Orthorhombic PtPdRu2Ni2Si3 from first principles

This crystal was built from PtPd3Ni2Si3 (Amm2; itself made from PdNiSi by substitution) by replacing 66.7% of the Pd by Ru in an ordered pattern.

VASP relaxed the cell in PBEsol, with PBE PAW potentials (Si, Ni, Ru_pv, Pd, Pt), a 450 eV cutoff, Gaussian smearing of 0.1 eV. A copy was also relaxed with the machine-learned potential MACE-MPA-0.

Computing times, on virtual CPUs of a shared server
Method | k-points | One run
PBEsol (VASP) | 9×6×6 | 2.8 min on 1 CPU
MACE-MPA-0 | n/a | under 1 s on 1 CPU
One run is the wall time to compute the 9-atom cell from scratch, at fixed geometry with those k-points, plus any analysis of its bands, orbitals and charges, which differs between methods.

The density of states is a broadened average over interpolated bands, and can be 20% or more from the value at the Fermi level itself. The properties listed below are for a state with no moment on Ni.

The crystal is orthorhombic (Amm2). Its primitive cell in POSCAR format:
PtPdRu2Ni2Si3
1.0
3.7113 0 0
0 5.1325 2.9911
0 -5.1325 2.9911
Si Ni Pd Ru Pt
3 2 1 2 1
Direct
0 0.682 0.3273
0 0.3273 0.682
0.5 0.9999 0.9999
0 0.9921 0.7455
0 0.7455 0.9921
0.5 0.6045 0.6045
0.5 0.981 0.4105
0.5 0.4105 0.981
0 0.2572 0.2572

Property | PBEsol | MACE-MPA-0
Formation energy (eV/atom) | −0.589 | −0.544
Volume per atom (Å³) | 12.66 | 12.91
Bulk modulus (GPa) | n/a | 203
Density of states within 0.4 eV of E_F (states/eV per atom) | 0.59 | n/a

It has no band gap in PBEsol, and the states at the Fermi level are mainly Ru d and Ni d.

At 0 K, MACE-MPA-0 finds no imaginary vibration in a supercell of 72 atoms. Its PBEsol energy of mixing from PtPd3Ni2Si3 and PtRu3Ni2Si3 in the Amm2 structure is +21 meV/atom.